Crystal record: GePb3C3Sn (P3m1)

This crystal was built from GeSi3C3Sn (P3m1; itself made from SiC by substitution) by replacing Si by Nb, then replacing Nb by Pb.

Structure relaxed by rVV10 in our DFT code. Relaxed separately: optB86b-vdW (VASP).

Computing times, on virtual CPUs of a shared Intel Xeon (Granite Rapids) server
Method | k-points | One run
rVV10 (our DFT code) | 12×12×3 | 2.2 min on 1 CPU
optB86b-vdW (VASP) | 12×12×3 | not given
r2SCAN (VASP) | 12×12×3 | not given
One run is the wall time to compute the 8-atom cell from scratch, at fixed geometry with those k-points, plus any analysis of its bands, orbitals and charges, which differs between methods.

The cell's proportions changed by 26% as it relaxed. The density of states is a broadened average over interpolated bands, and can be 20% or more from the value at the Fermi level itself. The formation energy's elemental references include diamond-cubic C. The geometry comes from the rVV10 functional, which tends to make lattice constants too large, by up to about 3%.

The crystal is trigonal (P3m1). Its primitive cell in JSON:
{"lattice_angstrom": [[3.9412, 0.0, 0.0], [-1.9706, 3.4132, 0.0], [0.0, 0.0, 13.1946]], "species": ["C", "C", "C", "Pb", "Pb", "Pb", "Ge", "Sn"], "fractional": [[0.6667, 0.3333, 0.7363], [0.3333, 0.6667, 0.2675], [0.0, 0.0, 0.5018], [0.3333, 0.6667, 0.4478], [0.0, 0.0, 0.6786], [0.0, 0.0, 0.2144], [0.0, 0.0, 0.0015], [0.6667, 0.3333, 0.9041]]}

Formation energy (eV/atom): rVV10 gives 1.132
Volume per atom (Å³): rVV10 gives 22.19, optB86b-vdW gives 21.62
Density of states at E_F (states/eV per atom): rVV10 gives 0.23, optB86b-vdW gives 0.21

It has no band gap in rVV10.

In rVV10 it is unstable against its elements.